HfZrS2Te2 (Pm)

The starting structure is that of HfS2 (P-3m1), with half of the S replaced by Te and half of the Hf replaced by Zr in one ordered arrangement.

The geometry is from PBE+D3(BJ) (VASP, 450 eV cutoff) under symmetry constraints. Single-point runs followed with r2SCAN (GPAW).

Computing times, on virtual CPUs of a shared server
Method | k-points | One run
PBE+D3(BJ) (VASP) | 6×11×6 | not given
r2SCAN (GPAW) | 6×11×6 | 11 min on 8 CPUs
One run is the wall time to compute the 6-atom cell from scratch, at fixed geometry with those k-points, plus any analysis of its bands, orbitals and charges, which differs between methods.

The density of states is a broadened average over interpolated bands, and can be 20% or more from the value at the Fermi level itself. The formation energy's elemental references include the S8 molecule. A review of the runs doubts the density of states, as the k-mesh, or the interpolation on it, may be too coarse.

Formation energy (eV/atom): PBE+D3(BJ) gives −1.257
Volume per atom (Å³): PBE+D3(BJ) gives 25.22
Density of states at E_F (states/eV per atom): PBE+D3(BJ) gives 0.22, r2SCAN gives 0.15

It has no band gap in PBE+D3(BJ), and the states at the Fermi level are mainly Zr d and Hf d.

The crystal is monoclinic (Pm). Its primitive cell in extended XYZ format, in Å:
6
Lattice="6.2269 0 -0.0029 0 3.7428 0 -0.003 0 6.492" pbc="T T T"
S 1.513 1.871 5.44
S 1.534 0 2.131
Zr 0.204 1.871 3.244
Te 4.5 0 4.33
Te 4.501 1.871 1.075
Hf 0.194 0 0.004